Trigonal Co2Pd7Ni5 from first principles

The starting structure is that of Ni (P6_3/mmc), with 1/2 of the Ni replaced by Pd and 1/7 of the Ni replaced by Co in one ordered arrangement.

The geometry is from r2SCAN (our DFT code, 500 eV cutoff) under symmetry constraints. Single-point runs followed with optPBE-vdW (VASP). Values from PBEsol (our DFT code) and the machine-learned potential SevenNet-l3i5 follow a separate relaxation.

Computing times, on virtual CPUs of a shared AMD EPYC server
Method | k-points | One run
r2SCAN (our DFT code) | 13×13×1 | 2.1 min on 2 CPUs
r2SCAN (VASP) | 13×13×1 | not given
PBEsol (our DFT code) | 13×13×1 | 95 s on 2 CPUs
optPBE-vdW (VASP) | 13×13×1 | not given
HSE06 (our DFT code) | 12×12×1 | 1.7 min on 16 CPUs
SevenNet-l3i5 | n/a | under 1 s on 1 CPU
One run is the wall time to compute the 14-atom cell from scratch, at fixed geometry with those k-points, plus any analysis of its bands, orbitals and charges, which differs between methods.

r2SCAN tends to overstate a metal's moments. optPBE-vdW is a nonlocal van der Waals functional whose exchange was fitted to molecular dimers. The density of states is a broadened average over interpolated bands, and can be 20% or more from the value at the Fermi level itself. The spins were started parallel, and another order may lie lower.

The crystal is trigonal (P3m1). Its primitive cell in POSCAR format:
Co2Pd7Ni5
1.0
2.6752 0 0
-1.3376 2.3168 0
0 0 29.5526
Co Ni Pd
2 5 7
Direct
0 0 0.2533
0 0 0.8088
0 0 0.1097
0.6667 0.3333 0.4749
0 0 0.5399
0.6667 0.3333 0.6024
0.6667 0.3333 0.7463
0.6667 0.3333 0.0401
0.6667 0.3333 0.1825
0.6667 0.3333 0.324
0 0 0.4048
0 0 0.6745
0.6667 0.3333 0.8792
0 0 0.9597

At 0 K, PBEsol finds no imaginary vibration at the zone centre. In r2SCAN it is unstable against its elements.

Method | Formation energy (eV/atom) | Bulk modulus (GPa) | Density of states within 0.4 eV of E_F (states/eV per atom)
r2SCAN | 0.071 | n/a | 1.05
PBEsol | 0.092 | n/a | 1.41
SevenNet-l3i5 | 0.073 | 176 | n/a
optPBE-vdW | n/a | n/a | 1.46

mBEEF in the program VASP has no result, as it failed a test of convergence. LAK in the program VASP has no result, as it failed a test of convergence.